Pb2MgNSb (P4/mmm)

This crystal was modelled from Sr2CaNAs (P4/mmm) by replacing Sr by Pb, then replacing As by Sb, then replacing Ca by Mg.

How was it computed?
The geometry is from r2SCAN (VASP, 520 eV cutoff) under symmetry constraints. Single-point runs followed with RPA@r2SCAN (VASP). Values from PBEsol (VASP) follow a separate relaxation.

Computing times, on virtual CPUs of a shared Intel Xeon server
Method | k-points | One run
r2SCAN (VASP) | 8×8×8 | not given
r2SCAN (GPAW) | 8×8×8 | 3.8 min on 8 CPUs
PBEsol (VASP) | 8×8×8 | not given
OFR2 (VASP) | 8×8×8 | not given
SCAN (VASP) | 8×8×8 | not given
HSE06 (VASP) | 8×8×8 | not given
RPA@r2SCAN (VASP) | n/a | not given
One run is the wall time to compute the 5-atom cell from scratch, at fixed geometry with those k-points, plus any analysis of its bands, orbitals and charges, which differs between methods. HSE06 (VASP) takes its exact exchange from every second k-point along each axis. The RPA's time for a cell covers about twenty starts of its program, on the primitive cell and several k-meshes, which count as one run.

The cell's proportions changed by 23% as it relaxed. A machine-learned potential finds that this structure, once disturbed, distorts and gains at least 64 meV per atom. The RPA's numerical error is about 5 meV per atom in a crystal with a clear gap and 15 in one without, or at times three times that, so it doesn't resolve smaller differences. The density of states is a broadened average over interpolated bands, and can be 20% or more from the value at the Fermi level itself.

What does the calculation predict?
Property | Method and value
Formation energy (eV/atom) | r2SCAN gives 0.014, PBEsol gives 0.016, RPA@r2SCAN gives 0.058
Volume per atom (Å³) | r2SCAN gives 23.10, PBEsol gives 22.47
Density of states at E_F (states/eV per atom) | r2SCAN gives 0.31, PBEsol gives 0.34

It has no band gap in r2SCAN. It has none in HSE06 either.

What is known of its stability?
At 0 K, the machine-learned potential PET-OMat-S finds it unstable, with imaginary vibration at the zone centre (down to 146i cm⁻¹).

Where are the atoms?
The crystal is tetragonal (P4/mmm). Its primitive cell in JSON:
{"lattice_angstrom": [[5.3365, 0.0, 0.0], [0.0, 5.3365, 0.0], [0.0, 0.0, 4.0559]], "species": ["N", "Mg", "Sb", "Pb", "Pb"], "fractional": [[0.0, 0.0, 0.5], [0.0, 0.0, 0.0], [0.5, 0.5, 0.0], [0.0, 0.5, 0.5], [0.5, 0.0, 0.5]]}